Relaxed structures: In2Ga2SeTe3

In In2Ga2SeTe3, every In atom was replaced by Na, Ag, Au or Tl. Each began in the structure of In2Ga2SeTe3, and the atoms and the lattice relaxed within its symmetry.

In2Ga2SeTe3 (Fmm2), unstable to distortion according to a learned potential, relaxed in PBEsol (GPAW):
{"group": "Fmm2", "cell": {"a": 6.568, "b": 11.498, "c": 11.631}, "sites": [["Ga", "8d", 0.2433, 0, 0.9965], ["In", "8b", 0.25, 0.25, 0.2482], ["Se", "4a", 0, 0, 0.8364], ["Te", "4a", 0, 0, 0.1796], ["Te", "8c", 0, 0.178, 0.4973]]}

Tl2Ga2SeTe3 (Fmm2), relaxed in PBEsol (GPAW):
{"group": "Fmm2", "cell": {"a": 6.66, "b": 11.609, "c": 11.757}, "sites": [["Ga", "8d", 0.2433, 0, 0.9962], ["Se", "4a", 0, 0, 0.8391], ["Te", "4a", 0, 0, 0.175], ["Te", "8c", 0, 0.1748, 0.4978], ["Tl", "8b", 0.25, 0.25, 0.2489]]}

Na2Ga2SeTe3 (Fmm2), held on the lattice of In2Ga2SeTe3, relaxed in PBEsol (GPAW):
{"group": "Fmm2", "cell": {"a": 6.568, "b": 11.498, "c": 11.631}, "sites": [["Ga", "8d", 0.2432, 0, 0.995], ["Na", "8b", 0.25, 0.25, 0.2521], ["Se", "4a", 0, 0, 0.8342], ["Te", "4a", 0, 0, 0.1766], ["Te", "8c", 0, 0.1775, 0.4975]]}
